Crystal record: Ag2Ge4As3P3 (P1)

This crystal was built from CuGe2P3 (Cc) by replacing Cu by Ag, then replacing 50% of the P by As in an ordered pattern.

How was it computed?
r2SCAN: meta-GGA DFT (VASP), gave the structure
SevenNet-0: machine-learned potential, relaxed for itself

Computing times, on virtual CPUs of a shared Intel Xeon server
Method | k-points | One run
r2SCAN (VASP) | 6×6×5 | not given
r2SCAN (GPAW) | 6×6×5 | 7.3 min on 8 CPUs
MS0 (VASP) | 6×6×5 | not given
SevenNet-0 | n/a | under 1 s on 1 CPU
One run is the wall time to compute the 12-atom cell from scratch, at fixed geometry with those k-points, plus any analysis of its bands, orbitals and charges, which differs between methods.

The formation energy's elemental references include orthorhombic P.

What does the calculation predict?
Property | Method and value
Formation energy (eV/atom) | r2SCAN gives 0.018, SevenNet-0 gives −0.012
Volume per atom (Å³) | r2SCAN gives 22.28, SevenNet-0 gives 22.80
Bulk modulus (GPa) | SevenNet-0 gives 49

It has no band gap in r2SCAN. The hybrid r2SCAN0 in the program VASP has no result, as it ends with partly filled bands, in which exact exchange at long range can trap a run.

What is known of its stability?
At 0 K, SevenNet-0 finds no imaginary vibration in a supercell of 24 atoms. Its r2SCAN energy of mixing from AgGe2P3 and AgGe2As3 in the Cc structure is +17 meV/atom.

Where are the atoms?
data_Ag2Ge4As3P3
_symmetry_space_group_name_H-M 'P1'
_symmetry_Int_Tables_number 1
_cell_length_a 6.813
_cell_length_b 6.868
_cell_length_c 6.916
_cell_angle_alpha 60.4
_cell_angle_beta 81.23
_cell_angle_gamma 71.84
loop_
_atom_site_label
_atom_site_fract_x
_atom_site_fract_y
_atom_site_fract_z
As1 0.3729 0.9691 0.8228
As2 0.8803 0.795 0.1751
P1 0.8725 0.1339 0.4776
P2 0.3726 0.6064 0.5257
As3 0.3724 0.2952 0.1602
P3 0.8661 0.473 0.8369
Ag1 0.9804 0.1162 0.8074
Ag2 0.4921 0.8904 0.1919
Ge1 0.5005 0.2513 0.4966
Ge2 0.9988 0.744 0.5121
Ge3 0.4977 0.6001 0.83
Ge4 0.9893 0.4337 0.1636